Relaxed structures: Bi2OS2

One point defect at a time was put into Bi2OS2: S vacancy (9-fold site); S vacancy (3-fold site); Bi vacancy (4-fold site). The perfect cell has 30 atoms. Its lattice was held, and the atoms relaxed.

A neutral S vacancy (9-fold site) in Bi2OS2 (Cmc21), 30-atom cell, relaxed in r2SCAN:
29
Lattice="3.9243 0 -7.5196 -5.8865 7.6985 0 5.8865 7.6985 0" pbc="T T T"
Bi 1.941 2.64 -6.524
Bi 4.021 10.411 -6.521
Bi 0.007 10.275 -6.449
O 4.02 1.455 -5.863
O 1.774 9.142 -5.91
O 5.986 9.407 -5.864
S 3.979 7.071 -4.853
S 7.835 7.012 -4.768
S -0.003 6.84 -4.635
Bi 1.952 8.514 -3.775
Bi -1.982 8.556 -3.758
Bi 5.908 8.659 -3.75
S 0.032 10.766 -3.761
S 3.912 10.825 -3.818
S 2.023 3.074 -3.747
Bi 3.975 5.091 -2.772
Bi 1.946 12.794 -2.745
Bi 0.01 5.086 -2.61
O 2.041 6.194 -2.249
O -1.989 6.119 -2.079
O 0.005 13.903 -2.131
S -3.919 8.421 -0.998
S -0.001 8.416 -0.999
S 4.007 8.538 -1.017
Bi 1.66 6.494 -0.095
S -1.93 12.289 -0.099
Bi -1.943 6.937 -0.026
S 1.942 12.172 -0.026
Bi -0.12 14.607 -0.021

A neutral S vacancy (9-fold site) in Bi2OS2 (Cmc21), 30-atom cell, relaxed in PBEsol:
29
Lattice="3.8857 0 -7.3123 -5.8285 7.6403 0 5.8285 7.6403 0" pbc="T T T"
Bi 2.015 6.771 -7.305
S 5.811 12.23 -7.301
Bi 3.863 14.468 -7.245
Bi 1.934 2.601 -6.321
Bi 0.001 10.227 -6.33
Bi 3.905 10.297 -6.307
O 3.908 1.452 -5.759
O 1.866 9.156 -5.768
O 5.883 9.222 -5.748
S 3.905 6.972 -4.756
S 7.746 6.933 -4.721
S 0.005 6.835 -4.621
S 1.953 3.034 -3.607
Bi -1.953 8.419 -3.588
Bi 1.934 8.444 -3.595
Bi 5.844 8.503 -3.563
S -0.008 10.661 -3.629
S 3.893 10.689 -3.6
Bi 3.924 5.033 -2.713
Bi 1.915 12.662 -2.697
Bi 0.006 5.018 -2.542
O 1.985 6.186 -2.178
O -1.971 6.163 -2.139
O 5.829 6.184 -2.125
S -3.88 8.357 -1.021
S -0.001 8.393 -1.037
S 3.884 8.373 -1.013
Bi 1.841 6.706 -0.018
S -1.927 12.245 -0.022

A neutral S vacancy (3-fold site) in Bi2OS2 (Cmc21), 30-atom cell, relaxed in r2SCAN:
29
Lattice="3.9243 0 -7.5196 -5.8865 7.6985 0 5.8865 7.6985 0" pbc="T T T"
S 5.876 12.173 -7.32
Bi 0 10.265 -6.532
Bi 1.861 2.671 -6.404
Bi 4 10.364 -6.393
O -1.757 9.059 -5.883
O 1.738 9.078 -5.898
O 5.915 9.275 -5.827
S 3.919 6.994 -4.829
S 1.948 14.626 -4.762
Bi -1.631 8.494 -3.758
Bi 1.667 8.471 -3.775
S 1.887 3.238 -3.69
Bi 5.882 8.422 -3.719
S 0.004 10.704 -3.688
S 3.968 10.951 -3.737
Bi 0.01 5.082 -2.896
Bi 3.917 5.08 -2.762
Bi 1.982 12.835 -2.738
O 2.064 6.181 -2.165
O -2.09 6.214 -2.123
O 5.903 6.3 -2.139
S 0.021 8.413 -0.985
S -3.925 8.486 -1.039
S 3.9 8.474 -0.947
S -0.037 4.614 -0.316
Bi -1.92 6.912 -0.058
S -1.891 12.326 -0.063
Bi 1.981 6.697 -0.046
Bi -0.059 14.67 -0.021

A neutral S vacancy (3-fold site) in Bi2OS2 (Cmc21), 30-atom cell, relaxed in PBEsol:
29
Lattice="3.8857 0 -7.3123 -5.8285 7.6403 0 5.8285 7.6403 0" pbc="T T T"
Bi 1.998 6.844 -7.303
Bi 5.838 6.763 -7.285
Bi 3.83 14.526 -7.248
S 5.834 12.257 -7.097
Bi 0.007 10.231 -6.37
Bi 1.913 2.619 -6.263
Bi 3.894 10.274 -6.229
O 3.977 1.405 -5.763
O 1.834 9.059 -5.788
O 5.848 9.147 -5.738
S 3.858 6.94 -4.739
S 1.966 14.537 -4.657
S 1.904 3.063 -3.565
Bi 1.694 8.341 -3.61
Bi -1.711 8.377 -3.594
Bi 5.829 8.433 -3.567
S 0.018 10.675 -3.613
S 3.91 10.729 -3.56
Bi 0.003 5.055 -2.822
Bi 3.891 5.029 -2.703
Bi 1.939 12.691 -2.626
O 1.982 6.179 -2.151
O -1.964 6.191 -2.133
O 5.815 6.193 -2.098
S -3.896 8.355 -1.054
S 0.03 8.408 -1.027
S 3.871 8.388 -1.019
S -0.014 4.605 -0.222
S -1.926 12.248 -0.002

A neutral Bi vacancy (4-fold site) in Bi2OS2 (Cmc21), 30-atom cell, relaxed in r2SCAN (doubtful: the result may have an error that comes from the set-up or the analysis):
29
Lattice="3.9243 0 -7.5196 -5.8865 7.6985 0 5.8865 7.6985 0" pbc="T T T"
S 5.901 12.22 -7.492
Bi 4.029 14.726 -7.232
Bi 5.553 6.782 -7.016
Bi -0.138 10.345 -6.553
Bi 3.78 10.341 -6.602
Bi 1.885 2.63 -6.483
O 3.849 1.316 -5.996
O 5.952 9.144 -5.994
O 1.834 9.289 -5.983
S -0.044 6.896 -4.769
S 3.968 6.99 -4.813
S 1.924 14.528 -4.806
S 1.934 3.074 -3.966
S 3.909 10.701 -3.953
Bi 1.823 8.644 -3.93
Bi 5.9 8.819 -3.785
Bi -1.998 8.296 -3.734
S -0.106 10.688 -3.726
Bi 1.981 12.715 -2.743
Bi 4.157 5.089 -2.615
O -2.325 6.363 -2.176
O 0.091 13.719 -2.088
O 3.09 7.039 -1.694
S 4.064 8.265 -1.226
S 0.039 8.263 -0.998
S -4.075 8.562 -1.007
S 0.009 4.726 -0.151
Bi -1.992 6.661 -0.109
S -2.012 12.149 -0.002

A neutral Bi vacancy (4-fold site) in Bi2OS2 (Cmc21), 30-atom cell, relaxed in PBEsol (doubtful: the result may have an error that comes from the set-up or the analysis):
29
Lattice="3.8857 0 -7.3123 -5.8285 7.6403 0 5.8285 7.6403 0" pbc="T T T"
S 1.907 12.184 -7.26
S 5.826 12.184 -7.277
Bi 3.988 14.496 -7.021
Bi 5.544 6.721 -6.856
Bi 3.807 10.232 -6.406
Bi -0.156 10.277 -6.408
Bi 1.906 2.634 -6.279
O 3.812 1.361 -5.867
O 5.843 9.07 -5.853
O 1.847 9.162 -5.875
S 1.906 14.457 -4.751
S -0.061 6.827 -4.696
S 3.882 6.915 -4.694
Bi 1.814 8.563 -3.788
S 1.916 3.01 -3.74
S 3.845 10.546 -3.73
Bi 5.86 8.625 -3.594
S -0.121 10.622 -3.605
Bi -1.969 8.26 -3.549
Bi 1.98 12.612 -2.699
Bi 4.077 5.013 -2.589
O -2.24 6.302 -2.146
O 0.066 13.676 -2.092
O 3.003 7.09 -1.692
S 4.06 8.232 -1.176
S -4.022 8.452 -1.052
S 0.021 8.235 -1.048
S -0.011 4.646 -0.099
Bi -1.991 6.695 -0.037
